Computed properties of KAgSiF6 (P312)

KAgSiF6 was built from RbAgSiF6 (P312) by replacing Rb by K.

Our DFT code relaxed the cell in r2SCAN, with our DFT code's soft PAW datasets, plane waves to 500 eV, Gaussian smearing of 0.02 eV. That geometry also served for the hybrid HSE06 (our DFT code). A copy was also relaxed with PBEsol (our DFT code).

Computing times, on virtual CPUs of a shared AMD EPYC server
Method | k-points | One run
r2SCAN (our DFT code) | 6×6×5 | 36 s on 1 CPU
PBEsol (our DFT code) | 6×6×5 | 22 s on 1 CPU
rSCAN (Quantum ESPRESSO) | 6×6×5 | not given
MVS (VASP) | 6×6×5 | not given
HSE06 (our DFT code) | 3×3×3 | 39 s on 1 CPU
HISS (our DFT code) | 3×3×3 | 44 s on 1 CPU
HSE06+BSE (VASP) | 7×7×6 | not given
One run is the wall time to compute the 9-atom cell from scratch, at fixed geometry with those k-points, plus any analysis of its bands, orbitals and charges, which differs between methods. The time of a method with +BSE in its name includes its semilocal bands and screening, but not the run whose gap it borrows.

data_KAgSiF6
_symmetry_space_group_name_H-M 'P312'
_symmetry_Int_Tables_number 149
_cell_length_a 5.735
_cell_length_b 5.735
_cell_length_c 5.007
_cell_angle_alpha 90
_cell_angle_beta 90
_cell_angle_gamma 120
loop_
_atom_site_label
_atom_site_fract_x
_atom_site_fract_y
_atom_site_fract_z
F1 0.424 0.3324 0.3047
Si1 0.6667 0.3333 0.5
K1 0 0 0
Ag1 0.3333 0.6667 0.5

K has 6 F at 2.69 Å; Si has 6 F at 1.70 Å; Ag has 6 F at 2.43 Å.

Property | Method and value
Band gap (eV) | r2SCAN gives 3.81, HSE06 gives 5.37, PBEsol gives 3.22
Formation energy (eV/atom) | r2SCAN gives −2.912, PBEsol gives −2.681
Volume per atom (Å³) | r2SCAN gives 15.85, PBEsol gives 16.09
Bulk modulus (GPa) | PBEsol gives 26
Harmonic-mean electron mass (m_e) | r2SCAN gives 0.697, PBEsol gives 0.683
Mean electronic permittivity | r2SCAN gives 1.94, PBEsol gives 2.02

In r2SCAN the gap is nearly direct; the valence edge is mainly Ag d; the conduction edge is mainly Ag s and K s. Excitons were added by the Bethe-Salpeter equation (HSE06+BSE, in VASP), on PBEsol bands moved rigidly to the gap of HSE06. In tests, such excitons' binding energies lay up to 35% above those of published calculations. The ions are held still. In a polar crystal their screening weakens the real binding, at times severalfold if it is well under 1 eV. In HSE06+BSE, the lowest direct exciton's binding energy is 3.06 eV. The binding energy counts from the smallest direct gap, and that exciton is dark or weak.

At 0 K, r2SCAN finds it unstable, with imaginary vibration at the zone centre (down to 35i cm⁻¹).